Relaxed structures: TaTiMo2Al12

In TaTiMo2Al12, one Al atom in 24 (next to 8 Al and 4 Mo) was replaced by Si, Ga or Ge. All runs used one cell of 32 atoms, in which the atoms and the lattice relaxed.

TaTiMo2Al12 (Fmmm), relaxed in r2SCAN (VASP):
{"group": "Fmmm", "cell": {"a": 7.597, "b": 7.61, "c": 16.808}, "sites": [["Al", "8e", 0.25, 0.25, 0], ["Al", "8i", 0, 0, 0.2507], ["Al", "16m", 0, 0.2492, 0.125], ["Al", "16n", 0.2491, 0, 0.125], ["Mo", "8f", 0.25, 0.25, 0.25], ["Ta", "4b", 0, 0, 0.5], ["Ti", "4a", 0, 0, 0]]}

TaTiMo2Al12 (Fmmm), relaxed in PBEsol (VASP):
{"group": "Fmmm", "cell": {"a": 7.592, "b": 7.603, "c": 16.807}, "sites": [["Al", "8e", 0.25, 0.25, 0], ["Al", "8i", 0, 0, 0.2509], ["Al", "16m", 0, 0.2491, 0.1251], ["Al", "16n", 0.249, 0, 0.1251], ["Mo", "8f", 0.25, 0.25, 0.25], ["Ta", "4b", 0, 0, 0.5], ["Ti", "4a", 0, 0, 0]]}

Si substituting for Al (next to 8 Al and 4 Mo) in TaTiMo2Al12 (Fmmm), 1 in 24, relaxed in r2SCAN (VASP):
32
Lattice="-7.5908 0 0 0 7.6106 0 0 -3.8053 -8.3969" pbc="T T T"
Al -5.693 -1.903 -8.391
Si -1.898 1.903 -8.353
Al -3.78 -1.903 -6.338
Al -0.016 -1.903 -6.338
Al -5.693 0.019 -6.329
Al -1.898 0.006 -6.283
Al -3.795 1.903 -6.274
Al -0.001 1.903 -6.274
Al -5.693 3.787 -6.329
Al -1.898 3.799 -6.283
Ta -5.693 -1.903 -4.227
Ti -1.898 -1.903 -4.229
Al -7.587 0 -4.199
Al -3.799 0 -4.199
Ti -5.693 1.903 -4.173
Ta -1.898 1.903 -4.17
Al -7.587 3.805 -4.199
Al -3.799 3.805 -4.199
Al -5.693 -0.009 -2.073
Al -1.898 -0.023 -2.111
Al -3.792 1.903 -2.06
Al -0.003 1.903 -2.06
Al -5.693 3.814 -2.073
Al -1.898 3.828 -2.111
Al -3.78 5.708 -2.124
Al -0.015 5.708 -2.124
Al -1.898 1.903 -0.011
Mo -3.688 3.94 -0.002
Mo -0.107 3.94 -0.002
Al -5.693 5.708 -0.013
Mo -3.688 7.476 -0.002
Mo -0.107 7.476 -0.002

Si substituting for Al (next to 8 Al and 4 Mo) in TaTiMo2Al12 (Fmmm), 1 in 24, relaxed in PBEsol (VASP):
32
Lattice="-7.5876 0 0 0 7.5974 0 0 -3.7987 -8.3979" pbc="T T T"
Al -5.691 -1.899 -8.389
Si -1.897 1.899 -8.357
Al -3.777 -1.899 -6.339
Al -0.017 -1.899 -6.339
Al -5.691 0.018 -6.333
Al -1.897 0.006 -6.284
Al -3.792 1.899 -6.276
Al -0.001 1.899 -6.276
Al -5.691 3.78 -6.333
Al -1.897 3.793 -6.284
Ta -5.691 -1.899 -4.227
Ti -1.897 -1.899 -4.23
Al -7.584 0 -4.2
Al -3.798 0 -4.2
Ti -5.691 1.899 -4.173
Ta -1.897 1.899 -4.17
Al -7.584 3.799 -4.2
Al -3.798 3.799 -4.2
Al -5.691 -0.007 -2.07
Al -1.897 -0.024 -2.111
Al -3.791 1.899 -2.06
Al -0.003 1.899 -2.06
Al -5.691 3.806 -2.07
Al -1.897 3.822 -2.111
Al -3.777 5.698 -2.122
Al -0.016 5.698 -2.122
Al -1.897 1.899 -0.013
Mo -3.682 3.931 -0.002
Mo -0.112 3.931 -0.002
Al -5.691 5.698 -0.015
Mo -3.682 7.465 -0.002
Mo -0.112 7.465 -0.002

Ga substituting for Al (next to 8 Al and 4 Mo) in TaTiMo2Al12 (Fmmm), 1 in 24, relaxed in r2SCAN (VASP):
32
Lattice="-7.6072 0 0 0 7.5963 0 0 -3.7982 -8.4113" pbc="T T T"
Al -5.719 -1.894 -8.389
Mo -3.812 0.008 -8.401
Mo -0.018 0.008 -8.401
Ga -1.915 1.904 -8.381
Mo -3.812 3.8 -8.401
Mo -0.018 3.8 -8.401
Al -3.811 -1.894 -6.302
Al -0.02 -1.894 -6.301
Al -5.719 0.011 -6.301
Al -1.915 -0.005 -6.292
Al -3.827 1.904 -6.293
Al -0.004 1.904 -6.293
Al -5.719 3.797 -6.301
Al -1.915 3.813 -6.292
Ta -5.719 -1.894 -4.199
Al -3.818 0.005 -4.194
Al -0.012 0.005 -4.194
Ti -5.719 1.904 -4.191
Ta -1.915 1.904 -4.198
Al -3.818 3.803 -4.194
Al -0.012 3.803 -4.194
Ti -1.915 5.702 -4.193
Al -5.719 0.012 -2.09
Al -1.915 -0.001 -2.097
Al -3.824 1.904 -2.089
Al -0.007 1.904 -2.089
Al -5.719 3.796 -2.09
Al -1.915 3.809 -2.097
Al -3.812 5.702 -2.096
Al -0.019 5.702 -2.097
Al -1.916 1.904 -0.003
Al -5.719 5.702 -0.003

Ga substituting for Al (next to 8 Al and 4 Mo) in TaTiMo2Al12 (Fmmm), 1 in 24, relaxed in PBEsol (VASP):
32
Lattice="-7.6015 0 -0.0001 0 7.5899 0 -0.0001 -3.7949 -8.4087" pbc="T T T"
Al -5.712 -1.893 -8.384
Mo -3.807 0.016 -8.398
Mo -0.021 0.006 -8.398
Ga -1.911 1.902 -8.377
Mo -3.807 3.788 -8.398
Mo -0.021 3.798 -8.398
Al -3.807 -1.893 -6.301
Al -0.02 -1.893 -6.301
Al -5.715 0.012 -6.3
Al -1.914 -0.004 -6.292
Al -3.823 1.902 -6.292
Al -0.005 1.902 -6.292
Al -5.715 3.792 -6.3
Al -1.914 3.809 -6.292
Ta -5.715 -1.893 -4.198
Ti -1.914 -1.893 -4.193
Al -3.815 0.005 -4.193
Al -0.013 0.005 -4.193
Ti -5.715 1.902 -4.19
Ta -1.914 1.902 -4.195
Al -3.815 3.8 -4.193
Al -0.013 3.8 -4.193
Al -5.715 0.012 -2.089
Al -1.914 -0.003 -2.095
Al -3.822 1.902 -2.087
Al -0.006 1.902 -2.087
Al -5.715 3.793 -2.089
Al -1.914 3.808 -2.095
Al -3.808 5.697 -2.095
Al -0.02 5.697 -2.095
Al -1.917 1.902 -0.005
Al -5.717 5.697 -0.005

Ge substituting for Al (next to 8 Al and 4 Mo) in TaTiMo2Al12 (Fmmm), 1 in 24, relaxed in r2SCAN (VASP):
32
Lattice="-7.602 0 0 0 7.6332 0 0 -3.8166 -8.4013" pbc="T T T"
Al -5.701 -1.908 -8.395
Ge -1.9 1.908 -8.372
Al -3.798 -1.908 -6.341
Al -0.003 -1.908 -6.341
Al -5.701 0.014 -6.317
Al -1.9 -0.003 -6.289
Al -7.585 1.908 -6.266
Al -3.818 1.908 -6.266
Al -5.701 3.803 -6.317
Al -1.9 3.82 -6.289
Ta -5.701 -1.908 -4.228
Ti -1.9 -1.908 -4.224
Al -7.598 0 -4.2
Al -3.805 0 -4.2
Ti -5.701 1.908 -4.175
Ta -1.9 1.908 -4.178
Al -7.598 3.816 -4.2
Al -3.805 3.816 -4.2
Al -5.701 -0.002 -2.089
Al -1.9 -0.013 -2.109
Al -7.593 1.908 -2.062
Al -3.809 1.908 -2.062
Al -5.701 3.819 -2.089
Al -1.9 3.829 -2.109
Al -7.601 5.725 -2.135
Al -3.802 5.725 -2.135
Al -1.9 1.908 -0.009
Mo -3.788 3.932 -0.001
Mo -0.013 3.932 -0.001
Al -5.701 5.725 -0.016
Mo -3.788 7.517 -0.001
Mo -0.013 7.517 -0.001

Ge substituting for Al (next to 8 Al and 4 Mo) in TaTiMo2Al12 (Fmmm), 1 in 24, relaxed in PBEsol (VASP):
32
Lattice="-7.6074 0 0 0 7.6087 0 0 -3.8043 -8.4028" pbc="T T T"
Al -5.706 -1.902 -8.394
Ge -1.902 1.902 -8.372
Al -3.798 -1.902 -6.342
Al -0.006 -1.902 -6.342
Al -5.706 0.014 -6.323
Al -1.902 -0.004 -6.288
Al -7.593 1.902 -6.27
Al -3.818 1.902 -6.27
Al -5.706 3.79 -6.323
Al -1.902 3.808 -6.288
Ta -5.706 -1.902 -4.228
Ti -1.902 -1.902 -4.225
Al -7.603 0 -4.201
Al -3.808 0 -4.201
Ti -5.706 1.902 -4.177
Ta -1.902 1.902 -4.179
Al -7.603 3.804 -4.201
Al -3.808 3.804 -4.201
Al -5.706 -0.001 -2.085
Al -1.902 -0.014 -2.111
Al -7.6 1.902 -2.063
Al -3.811 1.902 -2.063
Al -5.706 3.805 -2.085
Al -1.902 3.818 -2.111
Al -3.802 5.706 -2.132
Al -0.001 5.706 -2.132
Al -1.902 1.902 -0.012
Mo -3.773 3.916 -0.001
Mo -0.031 3.916 -0.001
Al -5.706 5.707 -0.018
Mo -3.773 7.497 -0.001
Mo -0.031 7.497 -0.001
